Relaxed structures: BaSrNb2O6

One point defect at a time was put into BaSrNb2O6: O vacancy (site 2 of 3); O vacancy (site 3 of 3); Ba-on-Nb antisite. The perfect cell has 30 atoms. Its lattice was held, and the atoms relaxed.

A neutral O vacancy (site 2 of 3) in BaSrNb2O6 (P4/mmm), 30-atom cell, relaxed in PBE (Quantum ESPRESSO):
{"group": "Cmmm", "cell": {"a": 5.795, "b": 17.384, "c": 8.169}, "sites": [["Ba", "2d", 0, 0, 0.5], ["Ba", "4j", 0, 0.3348, 0.5], ["Nb", "4l", 0, 0.5, 0.2404], ["Nb", "8n", 0, 0.1667, 0.2478], ["O", "2c", 0, 0.5, 0.5], ["O", "4i", 0, 0.1719, 0], ["O", "4j", 0, 0.1634, 0.5], ["O", "8m", 0.25, 0.25, 0.2498], ["O", "16r", 0.2495, 0.4169, 0.2365], ["Sr", "2a", 0, 0, 0], ["Sr", "4i", 0, 0.3316, 0]]}

A neutral O vacancy (site 3 of 3) in BaSrNb2O6 (P4/mmm), 30-atom cell, relaxed in PBE (Quantum ESPRESSO):
{"group": "Cmmm", "cell": {"a": 5.795, "b": 17.384, "c": 8.169}, "sites": [["Ba", "2d", 0, 0, 0.5], ["Ba", "4j", 0, 0.3326, 0.5], ["Nb", "4l", 0, 0.5, 0.2452], ["Nb", "8n", 0, 0.1663, 0.2455], ["O", "2b", 0, 0.5, 0], ["O", "4i", 0, 0.1637, 0], ["O", "4j", 0, 0.1685, 0.5], ["O", "8m", 0.25, 0.25, 0.2386], ["O", "16r", 0.2496, 0.4168, 0.2463], ["Sr", "2a", 0, 0, 0], ["Sr", "4i", 0, 0.3329, 0]]}

A neutral Ba-on-Nb antisite in BaSrNb2O6 (P4/mmm), 30-atom cell, relaxed in PBE (Quantum ESPRESSO):
30
Lattice="4.0974 0 -4.0974 0 8.1694 0 4.0974 0 8.1948" pbc="T T T"
O 4.133 1.924 -2.123
O 4.398 6.359 -1.47
O 2.13 0.185 -1.393
Ba 4.095 4.065 -0.058
Sr 0.227 0.063 -0.004
Sr 4.134 0.074 0.051
O 2.091 2.211 0.053
O 1.664 6.001 0.217
O 4.067 6.112 1.526
O 6.066 0.01 1.798
O 2.207 0.034 1.972
Nb 6.145 1.981 2.008
Nb 2.083 2.062 2.025
Nb 2.109 6.145 2.029
Nb 6.105 6.171 1.978
O 4.121 2.066 2.068
O 2.029 4.097 2.145
O 6.18 4.068 2.112
O 5.312 6.378 3.701
Sr 3.907 0.123 3.994
Ba 4.075 4.03 4.046
O 6.181 1.683 4.081
O 2.036 2.044 4.073
O 2.481 6.132 4.105
Ba 6.243 6.181 5.874
O 4.117 1.871 6.086
Nb 6.189 1.913 6.06
O 6.125 3.809 6.116
O 3.803 6.278 6.685
Ba 4.183 3.963 8.08
